Dy2Ni12P7 (P-6)

The starting structure is Materials Project mp-864836.

VASP relaxed the atoms and the lattice in PBE, with PBE PAW potentials (P, Ni_pv, Dy_3), a 520 eV cutoff, Gaussian smearing of 0.1 eV and 4×4×7 k-points along the computed cell's own vectors. The spins are collinear and spin–orbit coupling is left out, so no moment has an orbital part. An atom's moment is the part within a sphere round it, so the atoms' moments needn't add up to the cell's.

Computing times, on virtual CPUs of a shared server
Method | k-points | Work | Runs | Total CPU time
PBE (VASP) | 4×4×7 | 1 cell of 21 atoms, relaxed | 4 | 4.9 h
A total includes any relaxation, mostly from another method's geometry, and further runs for band edges, spin states, other properties or references, whose cells and meshes can differ.

The 4f electrons of Dy are frozen in the core, as in Dy³⁺, so no computed moment includes theirs. By Hund's rules the free ion has 10 μB, from spin and orbit together, and a crystal's field can lower that. The PBE formation energy is against the pure elements, each relaxed by the same method, and has no fitted corrections. In a test on known compounds, such values lay typically 0.05 eV per atom from measured enthalpies, and over 0.18 in one case of ten. It doesn't show whether the crystal is stable against other compounds.

The crystal is hexagonal (P-6). Its 21-atom cell in POSCAR format:
Dy2Ni12P7
1.0
9.0221 0 0
-4.5111 7.8134 0
0 0 3.6854
P Ni Dy
7 12 2
Direct
0.7765 0.7381 0.5
0.2619 0.0384 0.5
0.9616 0.2235 0.5
0.6667 0.3333 0
0.0735 0.6277 0
0.3723 0.4459 0
0.5541 0.9265 0
0.0478 0.7639 0.5
0.2361 0.284 0.5
0.716 0.9522 0.5
0.101 0.3944 0
0.6056 0.7066 0
0.2934 0.899 0
0.8818 0.4276 0.5
0.5724 0.4542 0.5
0.5458 0.1182 0.5
0.8183 0.608 0
0.392 0.2104 0
0.7896 0.1817 0
0 0 0
0.3333 0.6667 0.5

Spin moments in μB, without the 4f electrons of Dy, in the same order of atoms:
PBE: 0.00 0.00 0.00 0.00 0.00 0.00 0.00 0.00 0.00 0.00 0.00 0.00 0.00 0.00 0.00 0.00 0.00 0.00 0.00 0.00 0.00

Net spin moment of the 21-atom cell, without the 4f electrons of Dy: PBE gives 0.00 μB
Formation energy: PBE gives −0.784 eV/atom
Volume: PBE gives 12.37 Å³ per atom

In PBE the state given has no atom with a moment of 0.1 μB or more, and no gap or one of under 0.1 eV. Its spins started with sizes of 1.5 μB on Ni. The crystal was first relaxed from a start with parallel spins, and two other patterns of signs were then tried at that geometry. Both ended with much the same moments as the first. An order that wasn't tried may lie lower. The relaxation kept the symmetry of the atoms and their starting spins. Any distortions of under 0.02 Å were then averaged out.